Relaxed structures: YPtP

In YPtP, every Pt atom was replaced by Pd or Ir. Each began in the structure of YPtP, and the atoms and the lattice relaxed within its symmetry.

YPtP (P-6m2), relaxed in r2SCAN (VASP):
{"group": "P-6m2", "cell": {"a": 4.1, "c": 3.919}, "sites": [["P", "1f", "2/3", "1/3", 0.5], ["Pt", "1d", "1/3", "2/3", 0.5], ["Y", "1a", 0, 0, 0]]}

YPtP (P-6m2), relaxed in PBEsol (VASP):
{"group": "P-6m2", "cell": {"a": 4.082, "c": 3.853}, "sites": [["P", "1f", "2/3", "1/3", 0.5], ["Pt", "1d", "1/3", "2/3", 0.5], ["Y", "1a", 0, 0, 0]]}

YPtP (P-6m2), relaxed in vdW-DF3-opt1 (Quantum ESPRESSO):
{"group": "P-6m2", "cell": {"a": 4.104, "c": 3.844}, "sites": [["P", "1f", "2/3", "1/3", 0.5], ["Pt", "1d", "1/3", "2/3", 0.5], ["Y", "1a", 0, 0, 0]]}

YPtP (P-6m2), relaxed in TM (VASP):
{"group": "P-6m2", "cell": {"a": 4.097, "c": 3.837}, "sites": [["P", "1f", "2/3", "1/3", 0.5], ["Pt", "1d", "1/3", "2/3", 0.5], ["Y", "1a", 0, 0, 0]]}

YPtP (P-6m2), relaxed in LAK (VASP):
{"group": "P-6m2", "cell": {"a": 4.125, "c": 3.944}, "sites": [["P", "1f", "2/3", "1/3", 0.5], ["Pt", "1d", "1/3", "2/3", 0.5], ["Y", "1a", 0, 0, 0]]}

YPtP (P-6m2), relaxed in HSE06 (VASP):
{"group": "P-6m2", "cell": {"a": 4.109, "c": 3.854}, "sites": [["P", "1f", "2/3", "1/3", 0.5], ["Pt", "1d", "1/3", "2/3", 0.5], ["Y", "1a", 0, 0, 0]]}

YPtP (P-6m2), relaxed in vdW-DF2 (SIESTA):
{"group": "P-6m2", "cell": {"a": 4.253, "c": 3.98}, "sites": [["P", "1f", "2/3", "1/3", 0.5], ["Pt", "1d", "1/3", "2/3", 0.5], ["Y", "1a", 0, 0, 0]]}

YPdP (P-6m2), relaxed in PBEsol (VASP):
{"group": "P-6m2", "cell": {"a": 4.09, "c": 3.803}, "sites": [["P", "1f", "2/3", "1/3", 0.5], ["Pd", "1d", "1/3", "2/3", 0.5], ["Y", "1a", 0, 0, 0]]}

YPdP (P-6m2), relaxed in LAK (VASP):
{"group": "P-6m2", "cell": {"a": 4.186, "c": 3.85}, "sites": [["P", "1f", "2/3", "1/3", 0.5], ["Pd", "1d", "1/3", "2/3", 0.5], ["Y", "1a", 0, 0, 0]]}

YPdP (P-6m2), relaxed in HSE06 (VASP):
{"group": "P-6m2", "cell": {"a": 4.126, "c": 3.809}, "sites": [["P", "1f", "2/3", "1/3", 0.5], ["Pd", "1d", "1/3", "2/3", 0.5], ["Y", "1a", 0, 0, 0]]}

YIrP (P-6m2), relaxed in PBEsol (VASP):
{"group": "P-6m2", "cell": {"a": 4.019, "c": 3.943}, "sites": [["Ir", "1d", "1/3", "2/3", 0.5], ["P", "1f", "2/3", "1/3", 0.5], ["Y", "1a", 0, 0, 0]]}

YIrP (P-6m2), relaxed in vdW-DF3-opt1 (Quantum ESPRESSO):
{"group": "P-6m2", "cell": {"a": 4.041, "c": 3.923}, "sites": [["Ir", "1d", "1/3", "2/3", 0.5], ["P", "1f", "2/3", "1/3", 0.5], ["Y", "1a", 0, 0, 0]]}

YIrP (P-6m2), relaxed in LAK (VASP):
{"group": "P-6m2", "cell": {"a": 4.034, "c": 4.087}, "sites": [["Ir", "1d", "1/3", "2/3", 0.5], ["P", "1f", "2/3", "1/3", 0.5], ["Y", "1a", 0, 0, 0]]}

YIrP (P-6m2), relaxed in HSE06 (VASP):
{"group": "P-6m2", "cell": {"a": 4.002, "c": 4.052}, "sites": [["Ir", "1d", "1/3", "2/3", 0.5], ["P", "1f", "2/3", "1/3", 0.5], ["Y", "1a", 0, 0, 0]]}

YIrP (P-6m2), relaxed in vdW-DF2 (SIESTA):
{"group": "P-6m2", "cell": {"a": 4.159, "c": 4.081}, "sites": [["Ir", "1d", "1/3", "2/3", 0.5], ["P", "1f", "2/3", "1/3", 0.5], ["Y", "1a", 0, 0, 0]]}
